Relaxed structures: Sc2AlN3

The amount of Sr in Sc2AlN3 was varied, by putting it in place of one Sc atom (site 1 of 2) in cells of 48 and 12 atoms. In each cell the atoms and the lattice relaxed.

Sc2AlN3 (C2/m), relaxed in PBE (VASP):
{"group": "C2/m", "cell": {"a": 9.723, "b": 4.445, "c": 6.176, "beta": 107.67}, "sites": [["Al", "4i", 0.1671, 0, 0.0809], ["N", "4i", 0.0027, 0, 0.2323], ["N", "4i", 0.1701, 0.5, 0.5913], ["N", "4i", 0.1749, 0.5, 0.0761], ["Sc", "4i", 0.0012, 0.5, 0.2442], ["Sc", "4i", 0.1664, 0, 0.5884]]}

Sr substituting for Sc (site 1 of 2) in Sc2AlN3 (C2/m), 6.25% Sr, spin-polarized, relaxed in PBE (VASP):
48
Lattice="-1.9204 4.4826 5.9279 -1.9204 -4.4826 5.9279 9.7823 0 0.0602" pbc="T T T"
Al 1.495 0 0.472
N 6.446 0 0.484
N 9.295 0 1.275
Sc 4.455 0 1.472
N 2.556 0 2.361
Sc 7.336 0 2.478
N 0.539 -2.377 3.51
Sc 5.389 -2.234 3.535
Sr 0.446 0 3.483
N 5.407 0 3.535
Sc 5.389 2.234 3.535
N 0.539 2.377 3.51
Sc 3.424 0 4.515
Sc 8.304 -2.261 4.551
N 3.393 -2.24 4.579
N 3.393 2.24 4.579
Sc 8.304 2.261 4.551
N 8.126 0 4.705
Al 1.509 -2.268 5.482
N 6.276 -2.235 5.526
Al 6.356 0 5.504
N 6.276 2.235 5.526
Al 1.509 2.268 5.482
N 1.464 0 5.629
N -0.352 -2.24 6.387
Al 4.447 -2.242 6.441
Al -0.433 0 6.446
N 4.546 0 6.419
N -0.352 2.24 6.387
Al 4.447 2.242 6.441
N 2.576 -2.241 7.341
N -2.353 0 7.336
N 2.576 2.241 7.341
Sc 7.39 -2.221 7.416
Sc 2.544 0 7.428
Sc 7.39 2.221 7.416
Sc 0.568 -2.231 8.372
N 5.42 -2.248 8.41
N 0.545 0 8.381
Sc 5.454 0 8.431
Sc 0.568 2.231 8.372
N 5.42 2.248 8.41
Sc -1.412 0 9.422
N 3.513 0 9.497
Sc 1.508 0 10.437
N 6.359 0 10.509
N -0.496 0 11.423
Al 4.449 0 11.421

Sr substituting for Sc (site 1 of 2) in Sc2AlN3 (C2/m), 25% Sr, relaxed in PBE (VASP):
12
Lattice="-0.035 -5.1595 -0.047 -4.6614 2.5399 -0.3275 1.4439 -0.0518 -6.3272" pbc="T T T"
Al -2.022 -2.908 -6.45
N -1.775 0.36 -6.366
Sc -3.56 -0.261 -5.204
N 1.055 -5.021 -5.036
Sc -0.593 -0.203 -3.548
N -0.278 -2.203 -3.424
N -2.6 -0.314 -3.216
Sr -2.499 -2.864 -2.975
Sc -4.308 -0.256 -1.828
N 0.002 -4.941 -1.453
N -1.668 -2.205 -0.355
Al -1.461 -0.297 -0.259
